Relaxed structures: Sc4InGeC2

One point defect at a time was put into Sc4InGeC2: C vacancy; Ge-on-C antisite; Sc-on-Ge antisite. The perfect cell has 32 atoms. Its lattice was held, and the atoms relaxed.

A neutral C vacancy in Sc4InGeC2 (P-6m2), 32-atom cell, relaxed in r2SCAN:
{"group": "P3m1", "cell": {"a": 6.668, "c": 14.63}, "sites": [["C", "1a", 0, 0, 0.7401], ["C", "3d", 0.5007, 0.0014, 0.7372], ["C", "3d", 0.5008, 0.0016, 0.2626], ["Ge", "1b", "1/3", "2/3", 0.5003], ["Ge", "3d", 0.2856, 0.1428, 0.4988], ["In", "1c", "2/3", "1/3", 0.9993], ["In", "3d", 0.1657, 0.3314, 0.001], ["Sc", "1b", "1/3", "2/3", 0.1761], ["Sc", "1b", "1/3", "2/3", 0.8217], ["Sc", "1c", "2/3", "1/3", 0.3515], ["Sc", "1c", "2/3", "1/3", 0.6509], ["Sc", "3d", 0.1665, 0.3331, 0.6542], ["Sc", "3d", 0.1731, 0.3462, 0.3485], ["Sc", "3d", 0.3338, 0.1669, 0.8217], ["Sc", "3d", 0.347, 0.1735, 0.1753]]}

A neutral C vacancy in Sc4InGeC2 (P-6m2), 32-atom cell, relaxed in PBEsol:
{"group": "P3m1", "cell": {"a": 6.595, "c": 14.559}, "sites": [["C", "1b", "1/3", "2/3", 0.7399], ["C", "3d", 0.3318, 0.1659, 0.2623], ["C", "3d", 0.3321, 0.166, 0.7374], ["Ge", "1c", "2/3", "1/3", 0.5004], ["Ge", "3d", 0.1872, 0.3745, 0.499], ["In", "1a", 0, 0, 0.9996], ["In", "3d", 0.0021, 0.5011, 0.001], ["Sc", "1a", 0, 0, 0.3517], ["Sc", "1a", 0, 0, 0.6503], ["Sc", "1c", "2/3", "1/3", 0.1765], ["Sc", "1c", "2/3", "1/3", 0.8213], ["Sc", "3d", 0.0003, 0.5002, 0.6539], ["Sc", "3d", 0.1603, 0.3206, 0.1763], ["Sc", "3d", 0.1663, 0.3326, 0.8213], ["Sc", "3d", 0.5058, 0.0115, 0.3483]]}

A neutral Ge-on-C antisite in Sc4InGeC2 (P-6m2), 32-atom cell, relaxed in r2SCAN:
{"group": "P3m1", "cell": {"a": 6.668, "c": 14.63}, "sites": [["C", "1a", 0, 0, 0.7354], ["C", "3d", 0.0008, 0.5004, 0.2621], ["C", "3d", 0.0014, 0.5007, 0.739], ["Ge", "1a", 0, 0, 0.2607], ["Ge", "1b", "1/3", "2/3", 0.5064], ["Ge", "3d", 0.3755, 0.1877, 0.5016], ["In", "1c", "2/3", "1/3", 0.9935], ["In", "3d", 0.1682, 0.3363, 0.9982], ["Sc", "1b", "1/3", "2/3", 0.1813], ["Sc", "1b", "1/3", "2/3", 0.8201], ["Sc", "1c", "2/3", "1/3", 0.343], ["Sc", "1c", "2/3", "1/3", 0.6582], ["Sc", "3d", 0.1666, 0.3333, 0.6517], ["Sc", "3d", 0.1784, 0.3569, 0.3568], ["Sc", "3d", 0.3312, 0.1656, 0.8205], ["Sc", "3d", 0.3624, 0.1812, 0.1705]]}

A neutral Ge-on-C antisite in Sc4InGeC2 (P-6m2), 32-atom cell, relaxed in PBEsol:
{"group": "P3m1", "cell": {"a": 6.595, "c": 14.559}, "sites": [["C", "1a", 0, 0, 0.7367], ["C", "3d", 0.0003, 0.5001, 0.262], ["C", "3d", 0.0013, 0.5006, 0.7393], ["Ge", "1a", 0, 0, 0.2588], ["Ge", "1b", "1/3", "2/3", 0.5074], ["Ge", "3d", 0.3689, 0.1845, 0.5016], ["In", "1c", "2/3", "1/3", 0.992], ["In", "3d", 0.1683, 0.3366, 0.9986], ["Sc", "1b", "1/3", "2/3", 0.1813], ["Sc", "1b", "1/3", "2/3", 0.8204], ["Sc", "1c", "2/3", "1/3", 0.3433], ["Sc", "1c", "2/3", "1/3", 0.6577], ["Sc", "3d", 0.1664, 0.3328, 0.6523], ["Sc", "3d", 0.1791, 0.3581, 0.3572], ["Sc", "3d", 0.3318, 0.1659, 0.821], ["Sc", "3d", 0.366, 0.183, 0.1689]]}

A neutral Sc-on-Ge antisite in Sc4InGeC2 (P-6m2), 32-atom cell, relaxed in r2SCAN:
{"group": "P-6m2", "cell": {"a": 6.668, "c": 14.63}, "sites": [["C", "2i", "2/3", "1/3", 0.2547], ["C", "6n", 0.1681, 0.3362, 0.2592], ["Ge", "3k", 0.5218, 0.0437, 0.5], ["In", "1c", "1/3", "2/3", 0], ["In", "3j", 0.3307, 0.1654, 0], ["Sc", "1b", 0, 0, 0.5], ["Sc", "2g", 0, 0, 0.1746], ["Sc", "2h", "1/3", "2/3", 0.346], ["Sc", "6n", 0.004, 0.502, 0.1724], ["Sc", "6n", 0.3414, 0.1707, 0.3368]]}

A neutral Sc-on-Ge antisite in Sc4InGeC2 (P-6m2), 32-atom cell, relaxed in PBEsol:
{"group": "P-6m2", "cell": {"a": 6.595, "c": 14.559}, "sites": [["C", "2i", "2/3", "1/3", 0.2553], ["C", "6n", 0.168, 0.336, 0.2596], ["Ge", "3k", 0.5198, 0.0397, 0.5], ["In", "1c", "1/3", "2/3", 0], ["In", "3j", 0.3316, 0.1658, 0], ["Sc", "1b", 0, 0, 0.5], ["Sc", "2g", 0, 0, 0.176], ["Sc", "2h", "1/3", "2/3", 0.3474], ["Sc", "6n", 0.004, 0.502, 0.174], ["Sc", "6n", 0.3413, 0.1706, 0.3385]]}
